Crystal record: PdAgCu (P3m1)

The starting structure is a calculated one from the Alexandria database (agm001265028).

Method
Structure relaxed by r2SCAN in our DFT code. Relaxed separately: the hybrid HSE06 (our DFT code).

Computing times, on virtual CPUs of a shared AMD EPYC server
Method | k-points | One run
r2SCAN (our DFT code) | 15×15×5 | 49 s on 1 CPU
r2SCAN+D3(BJ) (our DFT code) | 15×15×5 | 28 s on 1 CPU
rMS-RPBEl (VASP) | 15×15×5 | not given
HSE06 (our DFT code) | 12×12×4 | 66 s on 2 CPUs
HSEsol+SOC (our DFT code) | 12×12×4 | 2 min on 8 CPUs
One run is the wall time to compute the 3-atom cell from scratch, at fixed geometry with those k-points, plus any analysis of its bands, orbitals and charges, which differs between methods.

The plasma energy is the unscreened one, from the bands' slopes on the Fermi surface, which was sampled on a fine grid of its own, and not on the k-mesh. It is not the plasmon's energy, which is shifted by transitions between bands. Among metals that have been measured, Drude fits to optical data mostly come within 10% of such values for simple and noble metals. They are up to about 40% lower for transition metals and their compounds, and lower still for strongly correlated ones. The mean over directions is a root mean square. The resistivity is only the part that phonons cause in a perfect, ordered crystal, by the Boltzmann equation with harmonic phonons and no thermal expansion. In tests, half of 74 compounds measured 1.1 to 2 times r2SCAN's value, or 1.2 to 2.1 times PBEsol's, in part from their defects. A quarter measured more, carbides often several times as much, and a few about a third less than was computed. The mean over directions is the inverse of the mean conductivity, and is near a polycrystal's value. HSE06 tends to make a metal's bands too wide and its moments too large, so a GGA is often nearer to measurement.

Structure
The crystal is trigonal, P3m1 (No. 156), with a = 2.778 Å, c = 6.560 Å. Its sites are Cu 1b (1/3, 2/3, 0.312); Pd 1a (0, 0, 0); Ag 1c (2/3, 1/3, 0.641).

Properties
Formation energy (eV/atom): r2SCAN gives −0.013, HSE06 gives −0.073
Volume per atom (Å³): r2SCAN gives 14.62, HSE06 gives 14.96
Resistivity from phonons at 300 K (mean over directions), in μΩ cm: r2SCAN gives 3.51
Drude plasma energy (mean over directions), in eV: r2SCAN gives 6.71

It has no band gap in r2SCAN. It has none in HSE06 or HSEsol+SOC either.

Stability
At 0 K, r2SCAN finds no imaginary vibration in a supercell of 150 atoms.